Relaxed structures: KTaO3

Films of KTaO3 with (11-20) faces were cut to different thicknesses. Each has the bulk's composition, and bare surfaces. Indices refer to the conventional cell of the ordered crystal (R-3). The in-plane lattice was held at the bulk's, and all atoms relaxed.

KTaO3 (R-3), relaxed in r2SCAN+rVV10:
{"group": "R-3", "cell": {"a": 5.428, "c": 17.615}, "sites": [["K", "6c", 0, 0, 0.1388], ["O", "18f", 0.0071, 0.5832, 0.9346], ["Ta", "6c", 0, 0, 0.3424]]}

The (11-20) surface of KTaO3 (R-3), 5.4 Å film, relaxed in HSE06:
20
Lattice="8.6794 -0.0627 0 -1.8222 6.5161 0 0 0 18.0627" pbc="T T F"
O 0.865 2.707 6.641
O 3.967 5.893 6.743
K 1.109 5.233 6.793
K 4.999 1.892 7.038
O -1.538 6.208 7.198
Ta 0.661 1.499 7.919
Ta 5.322 5.855 7.909
O 5.666 3.979 8.316
O 2.502 0.884 8.37
O 7.443 1.242 8.354
O 4.666 1.922 9.708
O 0.927 2.342 9.692
O 4.619 5.701 9.747
Ta 2.767 1.727 10.144
Ta 4.963 3.826 10.154
O 3.145 3.535 10.864
K 7.109 1.272 11.025
O 6.319 3.787 11.32
K 0.498 4.51 11.27
O 2.563 0.52 11.422

The (11-20) surface of KTaO3 (R-3), 5.4 Å film, relaxed in PBEsol:
20
Lattice="8.6112 0 0 -1.7613 6.4465 0 0 0 18.0627" pbc="T T F"
O 0.894 2.68 6.619
O 3.964 5.865 6.734
K 1.163 5.179 6.817
K 4.928 1.9 7.079
O -1.457 6.115 7.2
Ta 0.669 1.482 7.915
Ta 5.327 5.838 7.907
O 7.373 1.304 8.336
O 5.669 3.961 8.323
O 2.512 0.871 8.38
O 4.663 1.919 9.727
O 0.913 2.352 9.682
O 4.606 5.709 9.739
Ta 2.755 1.741 10.148
Ta 4.948 3.832 10.156
O 3.121 3.554 10.863
K 7.108 1.324 10.983
K 0.5 4.491 11.246
O 6.31 3.804 11.329
O 2.531 0.544 11.444

The (11-20) surface of KTaO3 (R-3), 5.4 Å film, relaxed in r2SCAN:
20
Lattice="8.6419 -0.0174 0 -1.7806 6.4747 0 0 0 18.0627" pbc="T T F"
O 0.902 2.673 6.613
O 3.97 5.87 6.734
K 1.158 5.197 6.815
K 4.933 1.9 7.057
O -1.48 6.142 7.206
Ta 0.669 1.485 7.91
Ta 5.329 5.85 7.905
O 7.402 1.289 8.326
O 5.679 3.972 8.324
O 2.513 0.874 8.384
O 4.671 1.922 9.737
O 0.918 2.355 9.678
O 4.613 5.714 9.739
Ta 2.761 1.743 10.152
Ta 4.963 3.836 10.157
O 3.13 3.561 10.857
K 7.14 1.311 11.005
K 0.492 4.506 11.248
O 6.322 3.816 11.329
O 2.529 0.555 11.45

The (11-20) surface of KTaO3 (R-3), 5.4 Å film, relaxed in r2SCAN+rVV10:
20
Lattice="8.5886 0.0192 0 -1.7423 6.4239 0 0 0 18.0627" pbc="T T F"
O 0.952 2.627 6.585
O 3.958 5.837 6.732
K 1.199 5.142 6.841
K 4.861 1.905 7.067
O -1.43 6.068 7.215
Ta 0.681 1.466 7.9
Ta 5.319 5.831 7.903
O 7.356 1.323 8.3
O 5.664 3.953 8.331
O 2.509 0.846 8.414
O 0.914 2.375 9.649
O 4.605 5.712 9.732
O 4.655 1.917 9.762
Ta 2.742 1.756 10.163
Ta 4.95 3.834 10.16
O 3.111 3.578 10.848
K 7.151 1.336 10.996
K 0.482 4.504 11.222
O 6.312 3.827 11.331
O 2.471 0.595 11.478

The (11-20) surface of KTaO3 (R-3), 8.1 Å film, relaxed in HSE06:
30
Lattice="8.6794 -0.0627 0 -1.8222 6.5161 0 0 0 20.778" pbc="T T F"
O 4.77 4.763 6.401
O 1.827 1.997 6.462
K 4.733 2.072 7
K 1.88 4.607 7.17
O 7.811 0.836 7.377
Ta 1.038 1.094 7.785
Ta 5.714 5.43 7.756
O -0.963 5.618 7.769
O 2.738 0.883 8.899
O 5.694 3.811 8.918
O 4.508 5.981 9.172
O 0.662 2.222 9.282
O 2.699 3.933 9.714
K 0.048 4.714 10.349
K 6.809 1.739 10.429
Ta 2.388 2.051 10.403
Ta 4.469 4.403 10.375
O 4.158 2.521 11.064
O 6.195 4.232 11.496
O 2.349 0.472 11.606
O 1.163 2.642 11.86
O 4.119 5.571 11.879
O 7.821 0.835 13.009
Ta 1.143 1.023 13.022
Ta 5.819 5.36 12.993
O -0.953 5.617 13.401
K 4.977 1.846 13.608
K 2.124 4.381 13.778
O 5.03 4.456 14.316
O 2.087 1.69 14.377

The (11-20) surface of KTaO3 (R-3), 8.1 Å film, relaxed in PBEsol:
30
Lattice="8.6112 0 0 -1.7613 6.4465 0 0 0 20.778" pbc="T T F"
O 4.762 4.738 6.404
O 1.845 2.006 6.479
K 4.697 2.09 7.056
K 1.886 4.589 7.204
O 7.74 0.901 7.369
Ta 1.034 1.09 7.793
Ta 5.711 5.422 7.76
O -0.894 5.539 7.774
O 2.74 0.861 8.907
O 5.697 3.804 8.925
O 4.485 5.984 9.16
O 0.656 2.221 9.291
O 2.69 3.925 9.706
K 0.062 4.682 10.337
K 6.788 1.765 10.441
Ta 2.389 2.039 10.406
Ta 4.461 4.407 10.372
O 4.16 2.521 11.072
O 6.194 4.226 11.487
O 2.365 0.463 11.618
O 1.153 2.642 11.853
O 4.11 5.585 11.871
O 7.744 0.907 13.004
Ta 1.139 1.025 13.018
Ta 5.815 5.357 12.985
O -0.89 5.546 13.409
K 4.964 1.857 13.574
K 2.153 4.356 13.722
O 5.005 4.44 14.299
O 2.088 1.709 14.374

The (11-20) surface of KTaO3 (R-3), 8.1 Å film, relaxed in r2SCAN:
30
Lattice="8.6419 -0.0174 0 -1.7806 6.4747 0 0 0 20.778" pbc="T T F"
O 4.773 4.75 6.398
O 1.843 2.003 6.47
K 4.76 2.048 7.063
K 1.888 4.616 7.202
O 7.766 0.887 7.369
Ta 1.036 1.093 7.782
Ta 5.716 5.432 7.751
O -0.919 5.57 7.762
O 2.744 0.863 8.903
O 5.705 3.82 8.926
O 4.486 5.99 9.153
O 0.664 2.22 9.283
O 2.693 3.933 9.717
K 0.048 4.692 10.33
K 6.813 1.765 10.448
Ta 2.398 2.039 10.405
Ta 4.463 4.419 10.373
O 4.168 2.524 11.061
O 6.197 4.237 11.495
O 2.376 0.467 11.625
O 1.156 2.637 11.852
O 4.117 5.594 11.875
O 7.78 0.887 13.016
Ta 1.146 1.026 13.027
Ta 5.826 5.364 12.996
O -0.905 5.571 13.409
K 4.973 1.842 13.576
K 2.101 4.409 13.715
O 5.019 4.454 14.308
O 2.089 1.707 14.38

The (11-20) surface of KTaO3 (R-3), 8.1 Å film, relaxed in r2SCAN+rVV10:
30
Lattice="8.5886 0.0192 0 -1.7423 6.4239 0 0 0 20.778" pbc="T T F"
O 4.751 4.731 6.407
O 1.845 2.002 6.478
K 4.792 2.008 7.119
K 1.911 4.605 7.209
O 7.709 0.924 7.372
Ta 1.033 1.088 7.783
Ta 5.699 5.417 7.753
O -0.883 5.517 7.757
O 2.743 0.849 8.904
O 5.697 3.816 8.935
O 4.461 5.982 9.147
O 0.662 2.204 9.29
O 2.681 3.922 9.718
K 0.053 4.663 10.307
Ta 2.399 2.026 10.404
Ta 4.447 4.417 10.374
K 6.793 1.78 10.472
O 4.165 2.521 11.06
O 6.184 4.239 11.489
O 2.385 0.462 11.631
O 1.149 2.627 11.843
O 4.104 5.594 11.874
O 7.729 0.926 13.021
Ta 1.147 1.026 13.025
Ta 5.813 5.355 12.995
O -0.863 5.519 13.407
K 4.935 1.838 13.569
K 2.054 4.435 13.659
O 5.001 4.441 14.3
O 2.095 1.712 14.371

The (11-20) surface of KTaO3 (R-3), 10.9 Å film, relaxed in HSE06:
40
Lattice="8.6794 -0.0627 0 -1.8222 6.5161 0 0 0 23.4934" pbc="T T F"
O 4.699 4.816 6.445
O 1.785 2.025 6.465
K 4.682 2.107 7.009
K 1.91 4.632 7.168
O 7.776 0.868 7.485
O -0.99 5.631 7.708
Ta 1.028 1.1 7.792
Ta 5.689 5.439 7.793
O 2.731 0.832 8.872
O 5.736 3.815 8.906
O 0.702 2.223 9.31
O 4.505 5.947 9.251
O 2.719 3.904 9.73
K 6.88 1.774 10.233
K 0.018 4.728 10.184
Ta 2.418 1.992 10.407
Ta 4.477 4.35 10.407
O 4.237 2.4 10.939
O 6.25 4.345 11.507
O 2.122 0.463 11.585
O 1.307 2.764 11.908
O 4.036 5.335 11.987
O 7.871 0.764 12.554
Ta 1.011 1.235 13.087
Ta 5.809 5.33 13.087
K 5.228 1.39 13.26
K 1.588 5.015 13.309
O -1.113 5.839 13.764
O 2.727 1.004 14.184
O 5.781 3.733 14.243
O 0.698 2.395 14.622
O 4.55 5.865 14.587
Ta 2.401 2.126 15.702
Ta 4.597 4.241 15.701
O 2.597 4.112 15.786
O 4.332 2.296 16.008
K -0.303 5.111 16.325
K 7.426 1.057 16.484
O 1.644 1.202 17.028
O 5.587 4.864 17.048

The (11-20) surface of KTaO3 (R-3), 10.9 Å film, relaxed in PBEsol:
40
Lattice="8.6112 0 0 -1.7613 6.4465 0 0 0 23.4934" pbc="T T F"
O 1.802 2.03 6.479
O 4.689 4.789 6.454
K 4.656 2.118 7.073
K 1.914 4.61 7.205
O 7.705 0.931 7.481
O -0.92 5.55 7.71
Ta 1.026 1.094 7.799
Ta 5.687 5.429 7.799
O 2.734 0.808 8.877
O 5.744 3.809 8.919
O 4.487 5.948 9.246
O 0.698 2.219 9.318
O 2.71 3.897 9.724
K 6.855 1.8 10.248
K 0.037 4.689 10.189
Ta 2.421 1.977 10.407
Ta 4.469 4.35 10.406
O 4.242 2.392 10.937
O 6.246 4.325 11.51
O 2.128 0.455 11.597
O 1.297 2.769 11.897
O 4.029 5.345 11.983
O 7.794 0.831 12.556
Ta 1.004 1.246 13.086
Ta 5.806 5.32 13.088
K 5.181 1.424 13.245
K 1.626 4.98 13.304
O -1.046 5.773 13.769
O 2.727 1.004 14.176
O 5.788 3.722 14.248
O 0.691 2.415 14.616
O 4.531 5.861 14.574
Ta 2.399 2.13 15.695
Ta 4.588 4.241 15.695
O 2.583 4.12 15.783
O 4.331 2.292 16.013
K -0.251 5.06 16.288
K 7.38 1.106 16.42
O 1.623 1.193 17.014
O 5.586 4.881 17.039

The (11-20) surface of KTaO3 (R-3), 10.9 Å film, relaxed in r2SCAN:
40
Lattice="8.6419 -0.0174 0 -1.7806 6.4747 0 0 0 23.4934" pbc="T T F"
O 4.697 4.809 6.445
O 1.794 2.036 6.471
K 4.701 2.088 7.065
K 1.906 4.645 7.208
O 7.73 0.921 7.478
O -0.946 5.586 7.694
Ta 1.024 1.101 7.787
Ta 5.69 5.443 7.788
O 2.739 0.815 8.868
O 5.749 3.826 8.913
O 4.489 5.957 9.239
O 0.703 2.217 9.314
O 2.715 3.903 9.725
K 0.026 4.697 10.185
K 6.872 1.802 10.252
Ta 2.428 1.976 10.403
Ta 4.469 4.362 10.402
O 4.246 2.398 10.932
O 6.255 4.337 11.511
O 2.126 0.459 11.592
O 1.305 2.77 11.902
O 4.037 5.349 11.982
O 7.827 0.813 12.561
Ta 1.003 1.253 13.09
Ta 5.823 5.324 13.092
K 5.201 1.409 13.241
K 1.624 5.006 13.308
O -1.065 5.8 13.768
O 2.728 1.012 14.18
O 5.803 3.729 14.255
O 0.692 2.414 14.626
O 4.543 5.86 14.58
Ta 2.407 2.128 15.707
Ta 4.602 4.243 15.706
O 2.596 4.117 15.799
O 4.343 2.29 16.015
K -0.255 5.058 16.286
K 7.372 1.123 16.428
O 1.637 1.193 17.023
O 5.595 4.877 17.049

The (11-20) surface of KTaO3 (R-3), 10.9 Å film, relaxed in r2SCAN+rVV10:
40
Lattice="8.5886 0.0192 0 -1.7423 6.4239 0 0 0 23.4934" pbc="T T F"
O 1.791 2.041 6.481
O 4.671 4.799 6.456
K 4.715 2.06 7.116
K 1.907 4.642 7.228
O 7.669 0.964 7.485
O -0.913 5.539 7.691
Ta 1.018 1.101 7.79
Ta 5.671 5.435 7.792
O 2.734 0.806 8.867
O 5.739 3.824 8.921
O 4.465 5.951 9.239
O 0.699 2.206 9.323
O 2.703 3.893 9.727
K 0.036 4.668 10.187
K 6.847 1.82 10.271
Ta 2.424 1.965 10.403
Ta 4.455 4.356 10.402
O 4.24 2.392 10.929
O 6.242 4.324 11.509
O 2.122 0.454 11.594
O 1.301 2.768 11.899
O 4.027 5.34 11.984
O 7.772 0.848 12.564
Ta 0.999 1.256 13.09
Ta 5.815 5.308 13.091
K 5.165 1.421 13.223
K 1.645 4.978 13.307
O -1.022 5.752 13.766
O 2.725 1.015 14.17
O 5.805 3.714 14.254
O 0.689 2.415 14.626
O 4.53 5.841 14.572
Ta 2.405 2.12 15.704
Ta 4.599 4.229 15.701
O 2.594 4.107 15.802
O 4.343 2.277 16.008
K -0.226 5.004 16.266
K 7.296 1.181 16.377
O 1.632 1.18 17.013
O 5.598 4.866 17.038
